Relaxed structures: WMo3S6Se2

One point defect at a time was put into WMo3S6Se2: Mo vacancy (site 1 of 2); Mo vacancy (site 2 of 2); S-on-Mo antisite (site 2 of 2). The perfect cell has 36 atoms. Its lattice was held, and the atoms relaxed.

A neutral Mo vacancy (site 2 of 2) in WMo3S6Se2 (P-6m2), 36-atom cell, spin-polarized, relaxed in PBE+D3(BJ) (VASP):
{"group": "P-62m", "cell": {"a": 5.51, "c": 24.484}, "sites": [["Mo", "2d", "1/3", "2/3", 0.5], ["Mo", "6i", 0, 0.3336, 0.2558], ["S", "2e", 0, 0, 0.1924], ["S", "2e", 0, 0, 0.3193], ["S", "4h", "1/3", "2/3", 0.1923], ["S", "4h", "1/3", "2/3", 0.3194], ["S", "6i", 0, 0.347, 0.4369], ["Se", "6i", 0, 0.3333, 0.0705], ["W", "1a", 0, 0, 0], ["W", "2c", "1/3", "2/3", 0]]}

A neutral S-on-Mo antisite (site 2 of 2) in WMo3S6Se2 (P-6m2), 36-atom cell, spin-polarized, relaxed in PBE+D3(BJ) (VASP):
{"group": "Amm2", "cell": {"a": 24.484, "b": 9.543, "c": 5.51}, "sites": [["Mo", "4c", 0.2556, 0, 0.6643], ["Mo", "4e", 0.5, 0.1614, 0.4973], ["Mo", "8f", 0.2556, 0.1667, 0.1645], ["S", "2b", 0.5, 0, 0.1253], ["S", "4c", 0.192, 0, 0.9978], ["S", "4c", 0.319, 0, 0.9976], ["S", "4c", 0.436, 0, 0.6551], ["S", "8f", 0.192, 0.1667, 0.4978], ["S", "8f", 0.3192, 0.1665, 0.498], ["S", "8f", 0.4367, 0.1762, 0.1622], ["Se", "4c", 0.0705, 0, 0.6644], ["Se", "8f", 0.0705, 0.1667, 0.1645], ["W", "2a", 0, 0, 0.9978], ["W", "4d", 0, 0.1667, 0.4978]]}
